Relaxed structures from a DFT study of S on O's site in ZrO2 (P21/c)

They can include metastable forms and reference structures, such as a clean host or a free molecule. Learned potentials proposed many of the starting structures, and made any amorphous part.

A periodic cell (O47SZr24, charge -1, atomic moments summing to 0.7 μB), relaxed in r2SCAN:
72
Lattice="6.0144 -5.2253 -5.2696 6.0144 5.2253 -5.2696 3.4302 0 10.5104" pbc="T T T"
O 8.547 0.889 -7.111
Zr 10.275 -0.227 -6.783
Zr 7.345 -2.85 -6.425
Zr 7.352 2.387 -6.393
O 9.053 -1.715 -6.069
O 10.805 1.266 -5.333
O 6.251 3.952 -5.178
O 6.282 -1.301 -5.137
O 11.398 -1.29 -5.148
O 8.226 -3.733 -4.775
O 8.081 1.739 -4.499
Zr 9.773 -2.467 -4.16
Zr 9.786 2.819 -4.135
Zr 12.039 0.193 -3.757
Zr 6.913 0.233 -3.745
O 8.626 -0.863 -3.47
O 5.337 1.366 -2.773
O 5.315 -3.882 -2.739
O 10.492 1.33 -2.744
O 10.954 -1.355 -2.524
O 5.76 -1.28 -2.497
O 5.833 3.898 -2.53
S 8.221 -3.538 -2.163
O 2.554 0.954 -1.976
O 12.842 0.868 -1.858
O 7.721 0.997 -1.919
Zr 14.562 -0.226 -1.566
Zr 4.201 -0.167 -1.536
Zr 9.36 -0.239 -1.538
Zr 6.49 2.412 -1.129
Zr 6.307 -2.74 -1.006
O 3.027 -1.692 -0.805
O 8.183 3.584 -0.766
O 7.988 -1.373 -0.57
O 4.959 1.287 -0.174
O 10.08 1.245 -0.136
O 10.527 -1.314 0.078
O 5.29 -1.236 0.156
O 7.323 1.679 0.739
O 7.218 -3.513 0.786
O 12.414 1.694 0.789
Zr 8.944 -2.379 1.063
Zr 8.985 2.832 1.092
Zr 0.882 0.235 1.499
Zr 6.156 0.197 1.478
Zr 11.212 0.196 1.501
O 12.929 -0.909 1.806
O 7.76 4.306 1.823
O 2.565 -0.947 1.912
O 7.759 -0.997 1.959
O 4.709 1.281 2.432
O 9.614 -3.889 2.477
O 9.645 1.333 2.489
O 5.009 -1.39 2.742
O 10.132 -1.338 2.703
O 10.116 3.89 2.714
O 6.914 0.896 3.421
Zr 3.502 -0.315 3.718
Zr 8.565 -0.25 3.753
Zr 5.66 2.372 4.106
Zr 5.653 -2.879 4.155
O 7.352 3.508 4.429
O 7.353 -1.736 4.49
O 9.188 -3.948 5.125
O 4.122 1.225 5.133
O 9.215 1.261 5.124
O 4.563 -1.328 5.372
O 6.428 1.712 6.005
Zr 8.112 2.834 6.335
Zr 8.11 -2.389 6.375
Zr 5.202 0.226 6.733
O 6.89 -0.903 7.065

A periodic cell (O47SZr24, charge +1, atomic moments summing to 0.8 μB), relaxed in r2SCAN:
72
Lattice="6.0144 -5.2253 -5.2696 6.0144 5.2253 -5.2696 3.4302 0 10.5104" pbc="T T T"
O 8.544 0.886 -7.087
Zr 10.268 -0.205 -6.791
Zr 7.318 -2.799 -6.371
Zr 7.356 2.402 -6.391
O 9.057 -1.736 -6.1
O 10.808 1.338 -5.378
O 6.251 -1.259 -5.163
O 11.347 -1.293 -5.175
O 6.262 3.972 -5.185
O 8.054 -3.464 -4.385
O 8.038 1.817 -4.409
Zr 9.812 -2.395 -4.177
Zr 9.785 2.833 -4.146
Zr 6.907 0.227 -3.753
Zr 12.069 0.197 -3.814
O 8.653 -0.833 -3.5
O 5.435 -3.827 -2.76
O 10.473 1.315 -2.764
O 5.333 1.383 -2.755
O 10.981 -1.357 -2.563
O 5.773 -1.265 -2.551
O 5.86 3.9 -2.543
O 12.819 0.811 -1.875
O 7.612 0.782 -1.788
O 2.475 0.895 -1.809
Zr 9.401 -0.226 -1.569
Zr 14.564 -0.223 -1.602
Zr 4.196 -0.144 -1.543
Zr 6.323 -2.607 -1.076
Zr 6.527 2.393 -1.135
O 8.426 3.254 -0.962
S 7.398 -4.819 -0.945
O 8.225 -1.839 -0.923
O 3.053 -1.706 -0.806
O 10.105 1.223 -0.128
O 4.914 1.295 -0.129
O 10.543 -1.285 0.072
O 5.347 -1.202 0.095
O 12.424 1.719 0.778
O 7.229 1.801 0.81
O 7.121 -3.284 0.916
Zr 8.981 -2.382 1.07
Zr 9.008 2.804 1.052
Zr 0.866 0.182 1.445
Zr 11.222 0.205 1.501
Zr 6.09 0.26 1.492
O 7.845 -0.793 1.722
O 7.817 4.354 1.732
O 12.979 -0.848 1.788
O 2.651 -0.766 1.866
O 9.61 -3.864 2.471
O 4.48 1.319 2.516
O 9.65 1.348 2.484
O 5.066 -1.411 2.678
O 10.124 -1.342 2.709
O 10.133 3.884 2.697
O 6.789 0.847 3.437
Zr 3.657 -0.305 3.736
Zr 8.542 -0.206 3.696
Zr 5.67 -2.908 4.118
Zr 5.644 2.421 4.136
O 7.391 -1.775 4.379
O 7.381 3.471 4.397
O 9.191 -3.966 5.098
O 4.093 1.247 5.134
O 9.2 1.273 5.107
O 4.628 -1.291 5.349
O 6.38 1.77 6.07
Zr 8.099 -2.376 6.325
Zr 8.108 2.831 6.332
Zr 5.198 0.236 6.774
O 6.914 -0.852 7.043

A periodic cell (O47SZr24, charge +3, atomic moments summing to 0.8 μB), relaxed in r2SCAN:
72
Lattice="6.0144 -5.2253 -5.2696 6.0144 5.2253 -5.2696 3.4302 0 10.5104" pbc="T T T"
O 8.52 0.846 -7.077
Zr 10.203 -0.289 -6.791
Zr 7.339 2.362 -6.386
Zr 7.311 -2.829 -6.35
O 9.07 -1.812 -6.052
O 10.759 1.243 -5.318
O 11.431 -1.27 -5.192
O 6.213 3.915 -5.186
O 6.271 -1.309 -5.12
O 8.003 1.808 -4.385
O 8.085 -3.547 -4.341
Zr 9.912 -2.416 -4.183
Zr 9.702 2.858 -4.097
Zr 12.074 0.19 -3.771
Zr 6.893 0.198 -3.735
O 8.698 -0.779 -3.528
O 5.414 -3.959 -2.665
O 5.331 1.333 -2.738
O 10.498 1.338 -2.743
O 10.992 -1.361 -2.547
O 5.758 -1.344 -2.495
O 5.831 3.873 -2.541
S 8.281 -2.954 -2.255
O 12.865 0.91 -1.921
O 7.674 0.825 -1.788
O 2.472 0.864 -1.78
Zr 14.535 -0.252 -1.58
Zr 9.48 -0.106 -1.59
Zr 4.197 -0.17 -1.515
Zr 6.514 2.393 -1.125
Zr 6.114 -2.778 -0.992
O 8.166 -1.858 -1.006
O 3.041 -1.737 -0.761
O 8.219 3.576 -0.817
O 4.94 1.283 -0.126
O 10.103 1.281 -0.134
O 10.429 -1.293 0.07
O 5.318 -1.265 0.156
O 7.257 -3.617 0.567
O 7.285 1.726 0.771
O 12.441 1.668 0.793
Zr 8.995 -2.484 1.119
Zr 8.988 2.823 1.093
Zr 0.763 0.089 1.436
Zr 6.137 0.219 1.494
Zr 11.196 0.182 1.502
O 7.786 -0.991 1.757
O 12.915 -0.934 1.82
O 7.772 4.311 1.808
O 2.558 -0.773 1.956
O 9.618 -3.904 2.496
O 4.619 1.264 2.486
O 9.638 1.306 2.48
O 10.126 -1.389 2.733
O 10.106 3.854 2.728
O 4.972 -1.39 2.757
O 6.874 0.857 3.412
Zr 8.568 -0.241 3.719
Zr 3.567 -0.297 3.768
Zr 5.659 2.368 4.125
Zr 5.691 -2.859 4.167
O 7.321 3.493 4.448
O 7.38 -1.741 4.474
O 9.193 -3.991 5.138
O 4.033 1.249 5.113
O 9.197 1.231 5.123
O 4.585 -1.294 5.376
O 6.353 1.705 6.052
Zr 8.074 2.773 6.349
Zr 8.099 -2.403 6.368
Zr 5.199 0.185 6.798
O 6.898 -0.903 7.099

A periodic cell (O47SZr24, charge +6), relaxed in r2SCAN:
72
Lattice="6.0144 -5.2253 -5.2696 6.0144 5.2253 -5.2696 3.4302 0 10.5104" pbc="T T T"
O 8.594 0.942 -7.147
Zr 10.27 -0.209 -6.862
Zr 7.302 -2.776 -6.382
Zr 7.339 2.359 -6.385
O 9.056 -1.649 -5.969
O 11.549 -1.234 -5.306
O 10.812 1.261 -5.313
O 6.214 3.896 -5.206
O 6.246 -1.27 -5.148
Zr 10.125 -2.356 -4.438
O 8.061 1.663 -4.425
O 8.058 -3.401 -4.219
Zr 9.706 2.838 -4.096
Zr 12.127 0.223 -3.762
Zr 6.786 0.223 -3.748
O 8.507 -1.301 -3.29
O 5.515 -3.972 -2.667
O 11.003 -1.317 -2.656
O 5.352 1.315 -2.712
O 10.503 1.338 -2.729
S 8.22 -2.703 -2.602
O 5.867 3.852 -2.592
O 5.801 -1.367 -2.504
O 12.938 1.004 -1.997
O 7.753 0.802 -1.89
O 2.532 0.938 -1.741
Zr 14.564 -0.223 -1.595
Zr 4.172 -0.224 -1.512
Zr 9.538 -0.101 -1.506
Zr 6.619 2.36 -1.179
Zr 6.193 -2.79 -0.981
O 8.297 -1.871 -1.041
O 8.257 3.544 -0.816
O 2.989 -1.694 -0.694
O 10.132 1.265 -0.102
O 4.954 1.251 -0.041
O 5.33 -1.312 0.127
O 10.496 -1.298 0.088
O 7.367 -3.697 0.457
O 12.502 1.623 0.723
O 7.323 1.672 0.702
Zr 9.041 -2.539 1.065
Zr 9.004 2.814 1.126
Zr 0.802 0.031 1.401
Zr 6.249 0.103 1.426
Zr 11.221 0.207 1.531
O 7.826 -0.995 1.706
O 7.779 4.285 1.825
O 12.901 -0.954 1.862
O 2.573 -0.754 1.977
O 9.669 -3.895 2.497
O 9.612 1.305 2.514
O 4.958 -1.308 2.727
O 10.128 3.866 2.734
O 10.088 -1.352 2.75
O 3.615 1.784 2.796
O 6.553 0.886 3.283
Zr 8.533 -0.218 3.72
Zr 3.557 -0.338 3.839
Zr 5.706 -2.842 4.162
Zr 5.667 2.482 4.224
O 7.347 -1.669 4.483
O 7.303 3.563 4.49
O 9.262 -3.97 5.118
O 9.147 1.243 5.126
O 4.111 1.196 5.177
O 4.597 -1.33 5.394
O 6.403 1.693 6.043
Zr 8.113 -2.423 6.351
Zr 8.078 2.791 6.363
Zr 5.228 0.176 6.813
O 6.915 -0.939 7.143

A periodic cell (O47SZr24, charge +5, atomic moments summing to 0.8 μB), relaxed in r2SCAN:
72
Lattice="6.0144 -5.2253 -5.2696 6.0144 5.2253 -5.2696 3.4302 0 10.5104" pbc="T T T"
O 8.487 0.818 -7.076
Zr 10.16 -0.295 -6.812
Zr 7.334 2.362 -6.385
O 9.053 -1.864 -6.003
O 10.713 1.256 -5.299
O 11.484 -1.218 -5.245
O 6.181 3.886 -5.197
O 6.31 -1.312 -5.15
O 7.952 1.865 -4.332
Zr 10.054 -2.268 -4.206
Zr 9.672 2.863 -4.091
Zr 12.123 0.245 -3.775
Zr 6.931 0.164 -3.742
O 8.022 -3.256 -3.644
O 8.803 -0.707 -3.587
O 5.342 1.303 -2.728
O 10.527 1.377 -2.727
O 5.405 -3.987 -2.643
O 11.08 -1.299 -2.578
O 5.807 3.835 -2.564
O 5.776 -1.368 -2.512
S 8.232 -3.423 -2.134
O 12.926 0.967 -1.963
O 7.649 0.713 -1.736
O 2.436 0.851 -1.709
Zr 14.545 -0.245 -1.582
Zr 9.508 -0.083 -1.646
Zr 4.178 -0.146 -1.526
O 8.324 -2.093 -1.371
Zr 6.529 2.345 -1.137
Zr 5.989 -2.757 -0.976
O 8.253 3.502 -0.872
O 3.066 -1.783 -0.782
O 4.909 1.313 -0.098
O 10.128 1.278 -0.136
O 10.372 -1.303 0.023
O 5.288 -1.226 0.15
O 7.247 -3.535 0.485
O 12.503 1.627 0.764
O 7.238 1.766 0.792
Zr 8.982 -2.482 1.103
Zr 8.981 2.801 1.098
Zr 0.709 -0.029 1.464
Zr 6.099 0.237 1.506
Zr 11.195 0.192 1.476
O 7.758 -0.947 1.67
O 12.885 -0.972 1.837
O 7.818 4.367 1.77
O 2.569 -0.68 1.916
O 9.612 -3.873 2.488
O 9.629 1.311 2.472
O 4.487 1.407 2.535
O 4.99 -1.359 2.742
O 10.08 -1.359 2.678
O 10.102 3.858 2.741
O 6.792 0.849 3.41
Zr 8.53 -0.2 3.698
Zr 3.61 -0.366 3.819
Zr 10.701 -2.753 4.045
Zr 5.717 -2.855 4.172
Zr 5.643 2.406 4.162
O 7.305 3.515 4.447
O 7.412 -1.737 4.465
O 4.016 1.21 5.144
O 9.179 1.214 5.118
O 9.37 -3.979 5.174
O 4.612 -1.327 5.401
O 6.321 1.71 6.07
Zr 8.056 2.72 6.343
Zr 8.123 -2.393 6.353
Zr 5.193 0.164 6.82
O 6.909 -0.894 7.096

A periodic cell (O47SZr24, charge +6), relaxed in r2SCAN:
72
Lattice="6.0144 -5.2253 -5.2696 6.0144 5.2253 -5.2696 3.4302 0 10.5104" pbc="T T T"
O 8.556 0.91 -7.113
Zr 10.234 -0.128 -6.912
Zr 7.367 -2.77 -6.402
Zr 7.312 2.404 -6.396
O 9.309 -1.739 -6.041
O 12.024 -0.862 -5.426
O 10.73 1.36 -5.298
O 6.282 -1.274 -5.19
O 6.216 3.978 -5.242
O 8.024 -3.459 -4.359
O 7.966 1.868 -4.382
Zr 9.686 2.905 -4.185
Zr 9.678 -2.453 -4.136
Zr 6.89 0.191 -3.799
Zr 11.759 0.454 -3.592
O 8.666 -0.782 -3.506
O 5.266 1.299 -2.816
O 10.982 -1.287 -2.665
O 5.649 -3.945 -2.597
O 5.75 -1.322 -2.571
O 10.326 1.461 -2.629
O 5.858 3.813 -2.623
O 12.81 0.868 -1.911
O 7.573 0.77 -1.761
O 2.465 0.918 -1.848
Zr 4.154 -0.187 -1.587
Zr 9.328 -0.272 -1.541
Zr 14.597 -0.124 -1.548
Zr 6.351 2.235 -1.271
Zr 6.328 -2.627 -1.02
O 8.237 -1.97 -1.009
O 8.18 3.523 -0.901
O 2.945 -1.633 -0.752
S 7.522 4.76 -0.232
O 10.063 1.234 -0.094
O 4.9 1.347 -0.141
O 10.518 -1.295 0.014
O 5.327 -1.191 0.047
O 7.114 -3.431 0.798
O 12.444 1.692 0.784
O 7.237 1.896 0.771
Zr 8.978 -2.443 1.035
Zr 9.103 2.616 1.112
O 7.89 4.571 1.24
Zr 0.836 0.105 1.404
Zr 6.182 0.274 1.432
Zr 11.224 0.137 1.472
O 7.881 -0.816 1.654
O 13 -0.834 1.734
O 2.615 -0.681 2.01
O 9.592 -3.875 2.476
O 9.671 1.285 2.507
O 4.543 1.37 2.478
O 5.109 -1.36 2.642
O 10.168 -1.366 2.691
O 9.971 3.87 2.659
O 6.781 0.816 3.401
Zr 3.825 -0.18 3.598
Zr 8.546 -0.227 3.686
Zr 5.682 2.46 4.099
Zr 5.682 -2.828 4.226
O 7.389 3.503 4.265
O 7.394 -1.753 4.44
O 9.214 -3.946 5.113
O 4.048 1.233 5.105
O 9.184 1.261 5.078
O 4.533 -1.321 5.297
O 6.35 1.773 6.012
Zr 8.123 -2.375 6.333
Zr 8.093 2.787 6.271
Zr 5.178 0.23 6.746
O 6.84 -0.924 7.064

A periodic cell (O47SZr24, charge +3, atomic moments summing to 0.8 μB), relaxed in r2SCAN:
72
Lattice="6.0144 -5.2253 -5.2696 6.0144 5.2253 -5.2696 3.4302 0 10.5104" pbc="T T T"
O 8.58 0.907 -7.097
Zr 10.261 -0.228 -6.789
Zr 7.328 -2.811 -6.386
Zr 7.36 2.391 -6.391
O 9.049 -1.748 -6.099
O 10.885 1.304 -5.354
O 6.261 -1.272 -5.159
O 11.31 -1.336 -5.163
O 6.271 3.959 -5.207
O 8.056 -3.499 -4.392
O 8.057 1.81 -4.422
Zr 9.763 -2.393 -4.174
Zr 9.792 2.832 -4.158
Zr 6.907 0.234 -3.765
Zr 11.96 0.154 -3.731
O 8.646 -0.821 -3.485
O 5.308 1.354 -2.761
O 5.592 -3.883 -2.687
O 10.451 1.34 -2.743
O 5.789 -1.292 -2.543
O 10.952 -1.334 -2.54
O 5.866 3.889 -2.537
O 12.838 0.874 -1.92
O 2.482 0.878 -1.828
O 7.648 0.901 -1.815
Zr 4.184 -0.193 -1.556
Zr 9.37 -0.199 -1.552
Zr 14.574 -0.198 -1.612
Zr 6.364 -2.645 -1.082
Zr 6.37 2.342 -1.144
O 8.245 -1.869 -0.949
O 8.105 3.701 -0.865
O 3.049 -1.704 -0.77
S 7.577 -5.153 -0.493
O 4.896 1.246 -0.13
O 10.066 1.293 -0.134
O 5.4 -1.262 0.076
O 10.552 -1.246 0.069
O 7.307 -3.545 0.707
O 7.291 1.76 0.725
O 12.45 1.699 0.765
Zr 9.056 -2.386 1.054
Zr 9.039 2.786 1.117
Zr 0.874 0.132 1.406
Zr 11.246 0.211 1.504
Zr 6.159 0.252 1.452
O 7.835 -0.889 1.721
O 12.984 -0.856 1.801
O 7.752 4.287 1.782
O 2.664 -0.757 1.932
O 9.629 -3.881 2.445
O 4.536 1.348 2.476
O 9.658 1.337 2.488
O 5.098 -1.403 2.666
O 10.14 -1.341 2.71
O 10.121 3.876 2.689
O 6.825 0.867 3.387
Zr 3.783 -0.193 3.645
Zr 8.557 -0.228 3.705
Zr 5.683 -2.887 4.141
Zr 5.702 2.45 4.123
O 7.379 -1.739 4.431
O 7.387 3.522 4.42
O 9.187 -3.969 5.102
O 4.168 1.292 5.094
O 9.214 1.267 5.103
O 4.544 -1.284 5.317
O 6.415 1.754 6.049
Zr 8.133 -2.392 6.329
Zr 8.111 2.83 6.33
Zr 5.224 0.23 6.757
O 6.902 -0.906 7.058

A periodic cell (O47SZr24, charge +3, atomic moments summing to 0.8 μB), relaxed in r2SCAN:
72
Lattice="6.0144 -5.2253 -5.2696 6.0144 5.2253 -5.2696 3.4302 0 10.5104" pbc="T T T"
O 8.513 0.838 -7.071
Zr 10.193 -0.272 -6.778
Zr 7.335 2.361 -6.388
O 9.067 -1.832 -6.02
O 10.779 1.267 -5.32
O 11.448 -1.245 -5.196
O 6.195 3.895 -5.183
O 6.282 -1.318 -5.131
O 8.005 1.811 -4.401
Zr 10.003 -2.365 -4.173
O 8.059 -3.473 -4.07
Zr 9.719 2.831 -4.108
Zr 12.079 0.221 -3.762
Zr 6.905 0.201 -3.742
O 8.718 -0.775 -3.539
O 5.421 -3.962 -2.657
O 5.325 1.327 -2.74
O 10.504 1.336 -2.737
O 5.753 -1.334 -2.51
O 11.017 -1.349 -2.545
O 5.821 3.864 -2.538
S 8.246 -3.06 -2.419
O 12.893 0.944 -1.932
O 7.687 0.866 -1.828
O 2.45 0.862 -1.731
Zr 9.439 -0.169 -1.576
Zr 14.535 -0.248 -1.582
Zr 4.183 -0.173 -1.516
Zr 6.522 2.378 -1.136
Zr 6.165 -2.743 -0.997
O 8.108 -1.757 -0.892
O 3.032 -1.739 -0.765
O 8.208 3.594 -0.819
O 4.933 1.297 -0.131
O 10.097 1.264 -0.142
O 5.311 -1.255 0.149
O 10.467 -1.304 0.068
O 7.283 -3.658 0.543
O 12.457 1.647 0.782
O 7.289 1.71 0.751
Zr 8.968 -2.467 1.059
Zr 8.981 2.821 1.093
Zr 0.735 0.023 1.46
Zr 6.14 0.211 1.495
Zr 11.198 0.181 1.492
O 7.768 -1.007 1.801
O 12.915 -0.941 1.842
O 7.761 4.295 1.825
O 2.555 -0.774 1.93
O 9.614 -3.896 2.472
O 4.649 1.278 2.464
O 9.642 1.306 2.475
O 10.123 -1.381 2.712
O 10.1 3.86 2.731
O 4.967 -1.385 2.752
O 6.883 0.868 3.413
Zr 8.553 -0.242 3.721
Zr 3.564 -0.297 3.754
Zr 10.72 -2.786 4.1
Zr 5.661 2.369 4.126
Zr 5.674 -2.866 4.165
O 7.371 -1.735 4.494
O 7.309 3.511 4.465
O 9.267 -3.992 5.143
O 4.04 1.241 5.089
O 9.193 1.224 5.125
O 4.573 -1.298 5.378
O 6.343 1.695 6.061
Zr 8.051 2.752 6.349
Zr 8.098 -2.399 6.369
Zr 5.18 0.181 6.802
O 6.88 -0.91 7.109

A periodic cell (O47SZr24, charge +2), relaxed in r2SCAN:
72
Lattice="6.0144 -5.2253 -5.2696 6.0144 5.2253 -5.2696 3.4302 0 10.5104" pbc="T T T"
O 8.506 0.87 -7.055
Zr 10.19 -0.269 -6.766
Zr 7.33 2.385 -6.368
Zr 7.3 -2.842 -6.343
O 9.037 -1.78 -6.045
O 10.752 1.265 -5.313
O 11.389 -1.267 -5.16
O 6.202 3.941 -5.173
O 6.258 -1.299 -5.096
O 8.115 -3.651 -4.495
O 7.985 1.848 -4.364
Zr 9.807 -2.412 -4.148
Zr 9.697 2.881 -4.078
Zr 12.032 0.203 -3.75
Zr 6.899 0.211 -3.716
O 8.706 -0.719 -3.53
O 5.386 -3.926 -2.665
O 5.324 1.363 -2.725
O 10.468 1.361 -2.718
O 5.737 -1.306 -2.471
O 10.956 -1.349 -2.513
O 5.82 3.903 -2.514
S 8.254 -3.085 -2.145
O 12.827 0.916 -1.889
O 7.644 0.824 -1.754
O 2.484 0.905 -1.837
Zr 14.507 -0.231 -1.567
Zr 9.444 -0.123 -1.57
Zr 4.183 -0.143 -1.503
Zr 6.488 2.416 -1.103
Zr 6.117 -2.753 -0.988
O 8.203 -1.913 -0.905
O 8.185 3.614 -0.793
O 3.025 -1.703 -0.745
O 4.927 1.302 -0.12
O 10.075 1.29 -0.126
O 10.444 -1.274 0.104
O 5.311 -1.24 0.172
O 7.217 -3.597 0.646
O 7.277 1.742 0.781
O 12.411 1.693 0.808
Zr 8.972 -2.465 1.142
Zr 8.974 2.844 1.105
Zr 0.758 0.131 1.436
Zr 6.119 0.246 1.509
Zr 11.182 0.198 1.516
O 7.777 -0.959 1.775
O 12.907 -0.912 1.838
O 7.741 4.318 1.831
O 2.539 -0.775 1.971
O 9.597 -3.901 2.515
O 4.639 1.299 2.487
O 9.628 1.326 2.495
O 10.11 -1.37 2.75
O 10.088 3.876 2.742
O 4.948 -1.354 2.772
O 6.878 0.883 3.428
Zr 8.557 -0.229 3.738
Zr 3.52 -0.245 3.778
Zr 5.65 2.387 4.142
Zr 5.656 -2.835 4.179
O 7.358 -1.724 4.48
O 7.31 3.513 4.468
O 9.147 -3.97 5.147
O 9.194 1.247 5.137
O 4.065 1.259 5.163
O 4.555 -1.28 5.387
O 6.374 1.715 6.057
Zr 8.081 -2.384 6.382
Zr 8.069 2.797 6.369
Zr 5.189 0.209 6.795
O 6.88 -0.896 7.106

A periodic cell (O47SZr24, charge +2), relaxed in r2SCAN:
72
Lattice="6.0144 -5.2253 -5.2696 6.0144 5.2253 -5.2696 3.4302 0 10.5104" pbc="T T T"
O 8.524 0.845 -7.079
Zr 10.213 -0.246 -6.777
Zr 7.345 2.369 -6.397
O 9.066 -1.81 -6.035
O 10.833 1.29 -5.355
O 11.441 -1.237 -5.183
O 6.205 3.894 -5.194
O 6.289 -1.32 -5.127
O 8.036 1.794 -4.446
O 8.135 -3.593 -4.188
Zr 9.97 -2.348 -4.16
Zr 9.752 2.826 -4.132
Zr 12.081 0.239 -3.77
Zr 6.924 0.214 -3.748
O 8.721 -0.768 -3.534
O 5.328 1.347 -2.75
O 10.517 1.353 -2.753
O 5.406 -3.936 -2.683
S 8.217 -3.288 -2.492
O 5.755 -1.296 -2.519
O 11 -1.335 -2.533
O 5.826 3.877 -2.53
O 7.7 0.921 -1.867
O 12.89 0.946 -1.924
O 2.458 0.879 -1.757
Zr 9.4 -0.202 -1.557
Zr 14.539 -0.237 -1.591
Zr 4.19 -0.16 -1.521
Zr 6.515 2.389 -1.134
Zr 6.256 -2.688 -1.029
O 3.043 -1.732 -0.796
O 8.194 3.618 -0.812
O 8.091 -1.605 -0.724
O 4.941 1.309 -0.146
O 10.094 1.267 -0.149
O 10.516 -1.298 0.081
O 5.322 -1.24 0.139
O 7.306 -3.651 0.555
O 7.312 1.699 0.737
O 12.443 1.673 0.784
Zr 8.963 -2.417 1.044
Zr 8.989 2.833 1.081
Zr 0.739 0.024 1.457
Zr 6.156 0.215 1.491
Zr 11.208 0.193 1.487
O 12.939 -0.913 1.827
O 7.757 4.294 1.827
O 7.76 -1.008 1.884
O 2.552 -0.853 1.897
O 4.697 1.312 2.441
O 9.614 -3.889 2.469
O 9.649 1.318 2.473
O 4.968 -1.36 2.743
O 10.138 -1.366 2.717
O 10.106 3.872 2.719
O 6.897 0.882 3.426
Zr 3.521 -0.273 3.714
Zr 8.555 -0.242 3.734
Zr 10.724 -2.788 4.094
Zr 5.66 2.38 4.117
Zr 5.66 -2.853 4.153
O 7.371 -1.735 4.501
O 7.323 3.512 4.454
O 9.263 -3.99 5.139
O 9.203 1.234 5.127
O 4.056 1.252 5.081
O 4.564 -1.289 5.366
O 6.353 1.71 6.061
Zr 8.056 2.765 6.344
Zr 8.096 -2.39 6.375
Zr 5.172 0.199 6.78
O 6.882 -0.889 7.092

A periodic cell (O47SZr24, charge +1, atomic moments summing to 0.8 μB), relaxed in r2SCAN:
72
Lattice="6.0144 -5.2253 -5.2696 6.0144 5.2253 -5.2696 3.4302 0 10.5104" pbc="T T T"
O 8.542 0.873 -7.1
Zr 10.227 -0.256 -6.777
Zr 7.311 -2.843 -6.39
Zr 7.344 2.368 -6.394
O 9.044 -1.757 -6.052
O 10.829 1.268 -5.351
O 11.391 -1.278 -5.156
O 6.231 3.924 -5.182
O 6.266 -1.317 -5.116
O 8.177 -3.694 -4.591
O 8.06 1.75 -4.471
Zr 9.823 -2.429 -4.153
Zr 9.75 2.821 -4.119
Zr 12.045 0.193 -3.759
Zr 6.906 0.217 -3.74
O 8.652 -0.836 -3.483
O 10.495 1.329 -2.751
O 5.33 1.36 -2.755
O 5.401 -3.914 -2.687
O 10.949 -1.368 -2.521
O 5.753 -1.298 -2.494
O 5.839 3.905 -2.521
S 8.233 -3.437 -2.216
O 2.506 0.918 -1.88
O 12.853 0.889 -1.895
O 7.705 0.956 -1.882
Zr 14.541 -0.244 -1.581
Zr 4.188 -0.163 -1.521
Zr 9.38 -0.218 -1.544
Zr 6.493 2.404 -1.125
Zr 6.245 -2.701 -1.001
O 3.029 -1.71 -0.786
O 8.187 3.611 -0.783
O 8.031 -1.511 -0.654
O 4.949 1.288 -0.154
O 10.084 1.247 -0.138
O 10.504 -1.319 0.088
O 5.303 -1.247 0.163
O 7.26 -3.612 0.651
O 7.318 1.686 0.739
O 12.426 1.67 0.792
Zr 8.955 -2.414 1.075
Zr 8.987 2.828 1.092
Zr 0.803 0.134 1.448
Zr 6.155 0.212 1.489
Zr 11.198 0.183 1.5
O 12.929 -0.919 1.823
O 7.745 4.28 1.832
O 7.755 -1.011 1.914
O 2.557 -0.898 1.921
O 4.686 1.282 2.448
O 9.606 -3.901 2.484
O 9.643 1.317 2.485
O 10.131 -1.362 2.725
O 10.108 3.872 2.719
O 4.984 -1.393 2.75
O 6.899 0.878 3.425
Zr 3.527 -0.311 3.736
Zr 8.559 -0.257 3.75
Zr 5.659 2.368 4.118
Zr 5.657 -2.882 4.159
O 7.334 3.499 4.448
O 7.357 -1.748 4.496
O 9.185 -3.982 5.135
O 4.085 1.227 5.121
O 9.208 1.244 5.128
O 4.57 -1.321 5.376
O 6.391 1.702 6.036
Zr 8.083 2.799 6.345
Zr 8.089 -2.399 6.381
Zr 5.186 0.209 6.764
O 6.886 -0.904 7.085

A periodic cell (O47SZr24, charge +4), relaxed in r2SCAN:
72
Lattice="6.0144 -5.2253 -5.2696 6.0144 5.2253 -5.2696 3.4302 0 10.5104" pbc="T T T"
O 8.588 0.934 -7.124
Zr 10.251 -0.224 -6.816
Zr 7.326 -2.794 -6.394
Zr 7.333 2.401 -6.415
O 9.04 -1.737 -6.119
O 10.828 1.335 -5.353
O 6.245 -1.265 -5.162
O 11.285 -1.302 -5.171
O 6.247 3.976 -5.23
O 8.043 -3.496 -4.421
O 8.021 1.83 -4.431
Zr 9.75 -2.406 -4.189
Zr 9.729 2.887 -4.167
Zr 6.891 0.236 -3.769
Zr 11.772 0.232 -3.751
O 8.639 -0.812 -3.492
O 5.3 1.371 -2.78
O 5.632 -3.889 -2.657
O 10.374 1.376 -2.733
O 10.938 -1.32 -2.563
O 5.763 -1.289 -2.545
O 5.866 3.897 -2.545
O 12.793 0.821 -1.976
O 2.466 0.892 -1.855
O 7.609 0.865 -1.779
Zr 4.173 -0.165 -1.568
Zr 14.576 -0.126 -1.596
Zr 9.328 -0.228 -1.549
Zr 6.38 2.371 -1.152
Zr 6.334 -2.628 -1.066
O 8.225 -1.91 -0.963
O 8.158 3.606 -0.855
O 2.994 -1.653 -0.767
S 7.679 5.189 -0.199
O 4.896 1.268 -0.14
O 10.068 1.279 -0.138
O 10.535 -1.255 0.051
O 5.363 -1.245 0.069
O 7.288 -3.586 0.711
O 12.449 1.69 0.737
O 7.25 1.839 0.802
Zr 9.042 -2.384 1.05
Zr 9.081 2.7 1.047
O 7.85 4.581 1.33
Zr 0.86 0.135 1.394
Zr 11.253 0.19 1.492
Zr 6.137 0.262 1.454
O 7.824 -0.875 1.688
O 12.998 -0.85 1.763
O 2.63 -0.719 1.973
O 9.612 -3.864 2.451
O 9.663 1.314 2.473
O 4.513 1.355 2.477
O 9.995 3.877 2.645
O 5.08 -1.396 2.651
O 10.133 -1.34 2.694
O 6.787 0.825 3.402
Zr 3.775 -0.201 3.664
Zr 8.544 -0.224 3.69
Zr 5.693 -2.879 4.125
Zr 5.691 2.449 4.101
O 7.407 3.506 4.28
O 7.397 -1.775 4.399
O 9.163 -3.968 5.099
O 4.165 1.289 5.103
O 9.203 1.271 5.079
O 4.585 -1.297 5.301
O 6.411 1.776 6.024
Zr 8.119 -2.381 6.327
Zr 8.117 2.821 6.295
Zr 5.218 0.242 6.742
O 6.88 -0.908 7.046
